Relaxed structures: AlAs

Hydrostatic pressure was applied to AlAs. The atoms and the lattice relaxed at each pressure.

AlAs (P63mc), relaxed in GAM (VASP):
{"group": "P6_3mc", "cell": {"a": 4.067, "c": 6.698}, "sites": [["Al", "2b", "1/3", "2/3", 0.0001], ["As", "2b", "1/3", "2/3", 0.3744]]}

AlAs (P63mc), relaxed in MS2 (GPAW):
{"group": "P6_3mc", "cell": {"a": 4.012, "c": 6.593}, "sites": [["Al", "2b", "1/3", "2/3", 0], ["As", "2b", "1/3", "2/3", 0.3745]]}

AlAs (P63mc), relaxed in HSE03 (VASP):
{"group": "P6_3mc", "cell": {"a": 4.009, "c": 6.587}, "sites": [["Al", "2b", "1/3", "2/3", 0.9999], ["As", "2b", "1/3", "2/3", 0.3746]]}

AlAs (P63mc), at 1 GPa, relaxed in r2SCAN (VASP):
{"group": "P6_3mc", "cell": {"a": 3.987, "c": 6.559}, "sites": [["Al", "2b", "1/3", "2/3", 0.0001], ["As", "2b", "1/3", "2/3", 0.3744]]}

AlAs (P63mc), at 1 GPa, relaxed in PBEsol (VASP):
{"group": "P6_3mc", "cell": {"a": 3.99, "c": 6.558}, "sites": [["Al", "2b", "1/3", "2/3", 0], ["As", "2b", "1/3", "2/3", 0.3745]]}

AlAs (P63mc), at 1 GPa, relaxed in GAM (VASP):
{"group": "P6_3mc", "cell": {"a": 4.045, "c": 6.662}, "sites": [["Al", "2b", "1/3", "2/3", 0.0001], ["As", "2b", "1/3", "2/3", 0.3744]]}

AlAs (P63mc), at 1 GPa, relaxed in LDA (GPAW):
{"group": "P6_3mc", "cell": {"a": 3.959, "c": 6.509}, "sites": [["Al", "2b", "1/3", "2/3", 0.0001], ["As", "2b", "1/3", "2/3", 0.3744]]}

AlAs (P63mc), at 1 GPa, relaxed in MS2 (GPAW):
{"group": "P6_3mc", "cell": {"a": 3.995, "c": 6.566}, "sites": [["Al", "2b", "1/3", "2/3", 0], ["As", "2b", "1/3", "2/3", 0.3745]]}

AlAs (P63mc), at 1 GPa, relaxed in HSE06 (VASP):
{"group": "P6_3mc", "cell": {"a": 3.988, "c": 6.555}, "sites": [["Al", "2b", "1/3", "2/3", 0], ["As", "2b", "1/3", "2/3", 0.3745]]}

AlAs (P63mc), at 1 GPa, relaxed in HSE03 (VASP):
{"group": "P6_3mc", "cell": {"a": 3.991, "c": 6.56}, "sites": [["Al", "2b", "1/3", "2/3", 0], ["As", "2b", "1/3", "2/3", 0.3745]]}

AlAs (P63mc), at 2 GPa, relaxed in r2SCAN (VASP):
{"group": "P6_3mc", "cell": {"a": 3.971, "c": 6.533}, "sites": [["Al", "2b", "1/3", "2/3", 0.0002], ["As", "2b", "1/3", "2/3", 0.3743]]}

AlAs (P63mc), at 2 GPa, relaxed in PBEsol (VASP):
{"group": "P6_3mc", "cell": {"a": 3.973, "c": 6.531}, "sites": [["Al", "2b", "1/3", "2/3", 0.0001], ["As", "2b", "1/3", "2/3", 0.3744]]}

AlAs (P63mc), at 2 GPa, relaxed in GAM (VASP):
{"group": "P6_3mc", "cell": {"a": 4.025, "c": 6.63}, "sites": [["Al", "2b", "1/3", "2/3", 0.0002], ["As", "2b", "1/3", "2/3", 0.3743]]}

AlAs (P63mc), at 2 GPa, relaxed in LDA (GPAW):
{"group": "P6_3mc", "cell": {"a": 3.943, "c": 6.484}, "sites": [["Al", "2b", "1/3", "2/3", 0.0001], ["As", "2b", "1/3", "2/3", 0.3744]]}

AlAs (P63mc), at 2 GPa, relaxed in MS2 (GPAW):
{"group": "P6_3mc", "cell": {"a": 3.978, "c": 6.541}, "sites": [["Al", "2b", "1/3", "2/3", 0.0001], ["As", "2b", "1/3", "2/3", 0.3744]]}

AlAs (P63mc), at 2 GPa, relaxed in HSE06 (VASP):
{"group": "P6_3mc", "cell": {"a": 3.972, "c": 6.529}, "sites": [["Al", "2b", "1/3", "2/3", 0], ["As", "2b", "1/3", "2/3", 0.3745]]}

AlAs (P63mc), at 2 GPa, relaxed in HSE03 (VASP):
{"group": "P6_3mc", "cell": {"a": 3.975, "c": 6.534}, "sites": [["Al", "2b", "1/3", "2/3", 0], ["As", "2b", "1/3", "2/3", 0.3745]]}

AlAs (P63mc), at 3 GPa, relaxed in r2SCAN (VASP):
{"group": "P6_3mc", "cell": {"a": 3.956, "c": 6.509}, "sites": [["Al", "2b", "1/3", "2/3", 0.0002], ["As", "2b", "1/3", "2/3", 0.3743]]}

AlAs (P63mc), at 3 GPa, relaxed in PBEsol (VASP):
{"group": "P6_3mc", "cell": {"a": 3.957, "c": 6.506}, "sites": [["Al", "2b", "1/3", "2/3", 0.0001], ["As", "2b", "1/3", "2/3", 0.3744]]}

AlAs (P63mc), at 3 GPa, relaxed in GAM (VASP):
{"group": "P6_3mc", "cell": {"a": 4.006, "c": 6.599}, "sites": [["Al", "2b", "1/3", "2/3", 0.0002], ["As", "2b", "1/3", "2/3", 0.3743]]}

AlAs (P63mc), at 3 GPa, relaxed in LDA (GPAW):
{"group": "P6_3mc", "cell": {"a": 3.927, "c": 6.46}, "sites": [["Al", "2b", "1/3", "2/3", 0.0001], ["As", "2b", "1/3", "2/3", 0.3744]]}

AlAs (P63mc), at 3 GPa, relaxed in MS2 (GPAW):
{"group": "P6_3mc", "cell": {"a": 3.963, "c": 6.517}, "sites": [["Al", "2b", "1/3", "2/3", 0.0001], ["As", "2b", "1/3", "2/3", 0.3744]]}

AlAs (P63mc), at 3 GPa, relaxed in HSE06 (VASP):
{"group": "P6_3mc", "cell": {"a": 3.956, "c": 6.505}, "sites": [["Al", "2b", "1/3", "2/3", 0.0001], ["As", "2b", "1/3", "2/3", 0.3744]]}

AlAs (P63mc), at 3 GPa, relaxed in HSE03 (VASP):
{"group": "P6_3mc", "cell": {"a": 3.959, "c": 6.509}, "sites": [["Al", "2b", "1/3", "2/3", 0], ["As", "2b", "1/3", "2/3", 0.3745]]}

AlAs (P63mc), at 4 GPa, relaxed in r2SCAN (VASP):
{"group": "P6_3mc", "cell": {"a": 3.941, "c": 6.486}, "sites": [["Al", "2b", "1/3", "2/3", 0.0002], ["As", "2b", "1/3", "2/3", 0.3743]]}

AlAs (P63mc), at 4 GPa, relaxed in PBEsol (VASP):
{"group": "P6_3mc", "cell": {"a": 3.941, "c": 6.482}, "sites": [["Al", "2b", "1/3", "2/3", 0.0001], ["As", "2b", "1/3", "2/3", 0.3744]]}

AlAs (P63mc), at 4 GPa, relaxed in GAM (VASP):
{"group": "P6_3mc", "cell": {"a": 3.988, "c": 6.571}, "sites": [["Al", "2b", "1/3", "2/3", 0.0002], ["As", "2b", "1/3", "2/3", 0.3743]]}

AlAs (P63mc), at 4 GPa, relaxed in LDA (GPAW):
{"group": "P6_3mc", "cell": {"a": 3.912, "c": 6.437}, "sites": [["Al", "2b", "1/3", "2/3", 0.0002], ["As", "2b", "1/3", "2/3", 0.3743]]}

AlAs (P63mc), at 4 GPa, relaxed in MS2 (GPAW):
{"group": "P6_3mc", "cell": {"a": 3.948, "c": 6.494}, "sites": [["Al", "2b", "1/3", "2/3", 0.0001], ["As", "2b", "1/3", "2/3", 0.3744]]}

AlAs (P63mc), at 4 GPa, relaxed in HSE06 (VASP):
{"group": "P6_3mc", "cell": {"a": 3.942, "c": 6.482}, "sites": [["Al", "2b", "1/3", "2/3", 0.0001], ["As", "2b", "1/3", "2/3", 0.3744]]}

AlAs (P63mc), at 4 GPa, relaxed in HSE03 (VASP):
{"group": "P6_3mc", "cell": {"a": 3.944, "c": 6.486}, "sites": [["Al", "2b", "1/3", "2/3", 0.0001], ["As", "2b", "1/3", "2/3", 0.3744]]}
